Relaxed structures: LaRhSi3

Films of LaRhSi3 with (100) faces were cut to different thicknesses. Each has the bulk's composition, and bare surfaces. Indices refer to the conventional cell of the ordered crystal (I4mm). The in-plane lattice was held at the bulk's, and all atoms relaxed.

The (100) surface of LaRhSi3 (I4mm), 10.6 Å film, relaxed in PBEsol:
25
Lattice="9.7947 0 0 0 4.2392 0 0 0 21.4787" pbc="T T F"
Si 2.343 0 6.5
Si 0.97 2.12 6.534
Si 7.264 0 6.589
La 4.838 2.12 6.621
Rh 8.344 2.12 6.596
Si 5.752 0 8.596
La 9.775 0 8.628
Si 7.226 2.12 8.591
Rh 3.382 0 8.681
Si 2.322 2.12 8.664
Si 2.273 0 10.739
Si 7.203 0 10.739
Si 0.778 2.12 10.739
La 4.907 2.12 10.739
Rh 8.229 2.12 10.739
Rh 3.382 0 12.798
Si 2.322 2.12 12.814
Si 5.752 0 12.883
La 9.775 0 12.851
Si 7.226 2.12 12.888
Si 7.264 0 14.889
Si 0.97 2.12 14.944
La 4.838 2.12 14.858
Rh 8.344 2.12 14.882
Si 2.343 0 14.978

The (100) surface of LaRhSi3 (I4mm), 10.6 Å film, relaxed in r2SCAN:
25
Lattice="9.866 0 0 0 4.2728 0 0 0 21.4787" pbc="T T F"
Si 2.352 0 6.474
Si 0.99 2.136 6.519
Si 7.316 0 6.574
La 4.874 2.136 6.578
Rh 8.4 2.136 6.583
Si 5.797 0 8.577
La 9.844 0 8.613
Si 7.277 2.136 8.574
Rh 3.401 0 8.669
Si 2.342 2.136 8.659
Si 2.293 0 10.739
Si 7.257 0 10.739
Si 0.784 2.136 10.739
La 4.948 2.136 10.739
Rh 8.283 2.136 10.739
Rh 3.401 0 12.81
Si 2.342 2.136 12.82
Si 5.797 0 12.902
La 9.844 0 12.865
Si 7.277 2.136 12.905
Si 7.316 0 14.905
La 4.874 2.136 14.901
Rh 8.4 2.136 14.896
Si 2.352 0 15.004
Si 0.99 2.136 14.96

The (100) surface of LaRhSi3 (I4mm), 12.7 Å film, relaxed in PBEsol:
30
Lattice="9.7947 0 0 0 4.2392 0 0 0 23.5984" pbc="T T F"
Si 2.336 0 6.496
Si 0.966 2.12 6.518
Si 7.257 0 6.587
La 4.828 2.12 6.612
Rh 8.343 2.12 6.587
Si 5.758 0 8.589
La 9.791 0 8.634
Si 2.324 2.12 8.646
Si 7.227 2.12 8.589
Rh 3.391 0 8.67
Si 0.821 2.12 10.74
La 4.889 2.12 10.741
Rh 8.256 2.12 10.724
Si 2.317 0 10.754
Si 7.209 0 10.754
Si 2.312 2.12 12.845
Si 7.215 2.12 12.844
Rh 3.358 0 12.875
Si 5.718 0 12.858
La 9.787 0 12.858
Rh 8.288 2.12 14.929
Si 2.33 0 15.009
Si 7.222 0 14.952
Si 0.861 2.12 15.01
La 4.893 2.12 14.965
Rh 3.446 0 17.011
La 9.726 0 16.986
Si 2.36 2.12 17.012
Si 5.863 0 17.08
Si 7.233 2.12 17.103

The (100) surface of LaRhSi3 (I4mm), 12.7 Å film, relaxed in r2SCAN:
30
Lattice="9.866 0 0 0 4.2728 0 0 0 23.5984" pbc="T T F"
Si 2.342 0 6.461
Si 0.983 2.136 6.494
Si 7.31 0 6.565
La 4.864 2.136 6.558
Rh 8.398 2.136 6.567
Rh 3.412 0 8.645
Si 5.803 0 8.561
La 9.86 0 8.615
Si 2.346 2.136 8.627
Si 7.279 2.136 8.567
Si 2.336 0 10.743
Si 0.83 2.136 10.734
La 4.929 2.136 10.73
Rh 8.31 2.136 10.718
Si 7.263 0 10.759
Si 2.33 2.136 12.839
Rh 3.377 0 12.88
Si 5.763 0 12.864
La 9.862 0 12.869
Si 7.269 2.136 12.855
Si 2.346 0 15.032
Si 7.279 0 14.971
Si 0.87 2.136 15.037
La 4.927 2.136 14.984
Rh 8.345 2.136 14.953
Rh 3.465 0 17.031
La 9.797 0 17.041
Si 2.377 2.136 17.033
Si 5.916 0 17.105
Si 7.275 2.136 17.138
